Relaxed structures: MoSi2

In MoSi2, one Si atom in 18 was replaced by B, Ga or In. All runs used one cell of 27 atoms, in which the atoms and the lattice relaxed.

B substituting for Si in MoSi2 (P6222), 1 in 18, relaxed in PBEsol:
27
Lattice="-6.8491 3.9543 0 -0.0004 -7.9093 0.0006 4.5659 -0.0003 6.4862" pbc="T T T"
Si -5.722 -3.374 0.978
Mo -5.717 1.995 1.045
Mo -1.146 -5.931 1.08
Si -3.39 -4.617 1.108
Si -1.158 -3.309 1.084
Mo -3.435 -1.976 1.081
Si -5.704 -0.646 1.075
Si -1.13 -0.647 1.082
Si -3.45 0.655 1.078
Si 2.273 -5.249 3.246
Si -2.288 -2.653 3.242
Si 2.273 -2.647 3.25
Si 0.004 -1.298 3.241
Mo -2.29 0.008 3.244
Mo 2.28 0.003 3.245
Si 0.02 1.289 3.217
Si -2.223 -5.222 3.348
Mo -0.02 -3.956 3.28
Si 3.518 -7.305 5.406
Mo 1.123 -5.922 5.406
B -1.167 -4.6 5.406
Si 3.395 -4.604 5.405
Si 1.112 -3.336 5.426
Mo -1.142 -1.985 5.396
Mo 3.43 -1.974 5.415
Si 1.118 -0.639 5.406
Si -1.122 0.704 5.385

Ga substituting for Si in MoSi2 (P6222), 1 in 18, relaxed in PBEsol:
27
Lattice="-6.892 3.9791 0 -0.0026 -7.9627 0.0113 4.5902 -0.0078 6.5425" pbc="T T T"
Mo -1.156 -5.975 1.107
Si -3.439 -4.641 1.092
Si -5.773 -3.324 1.104
Si -1.179 -3.331 1.099
Mo -3.448 -1.997 1.099
Si -1.12 -0.656 1.083
Si -5.716 -0.648 1.097
Si -3.46 0.647 1.094
Mo -5.74 1.973 1.126
Mo 0.011 -3.983 3.246
Si -2.313 -5.29 3.279
Mo -4.6 -3.983 3.276
Si -2.295 -2.69 3.289
Si 2.293 -2.693 3.275
Si -4.593 -1.315 3.278
Si -0.007 -1.302 3.273
Mo -2.297 -0.004 3.273
Si -0.004 1.311 3.279
Si 3.451 -7.312 5.463
Mo 1.177 -5.999 5.463
Ga -1.172 -4.643 5.463
Si 3.425 -4.64 5.46
Si 1.153 -3.341 5.452
Mo -1.155 -1.957 5.462
Mo 3.405 -2.017 5.452
Si 1.126 -0.663 5.454
Si -1.134 0.655 5.462

In substituting for Si in MoSi2 (P6222), 1 in 18, relaxed in PBEsol:
27
Lattice="-6.9335 4.0031 0 -0.0047 -8.0143 0.0237 4.6127 -0.0168 6.5756" pbc="T T T"
Mo -1.165 -6.02 1.127
Si -3.474 -4.666 1.092
Si -1.195 -3.356 1.115
Mo -3.467 -2.015 1.111
Si -5.735 -0.652 1.111
Si -1.126 -0.663 1.089
Si -3.474 0.643 1.103
Si -5.814 -3.3 1.18
Mo -5.768 1.959 1.178
Mo 0.031 -4.009 3.227
Si -2.371 2.664 3.225
Mo -4.629 -4.014 3.302
Si -2.311 -2.715 3.316
Si -4.616 -1.334 3.301
Si -0.013 -1.309 3.29
Mo -2.31 -0.012 3.293
Si -4.624 1.271 3.293
Si -0.018 1.321 3.312
Si 3.419 -7.34 5.502
Mo 1.21 -6.065 5.502
In -1.19 -4.679 5.502
Si 3.447 -4.679 5.497
Si 1.185 -3.354 5.473
Mo 3.387 -2.059 5.482
Mo -1.166 -1.939 5.498
Si 1.133 -0.681 5.484
Si -1.145 0.615 5.507
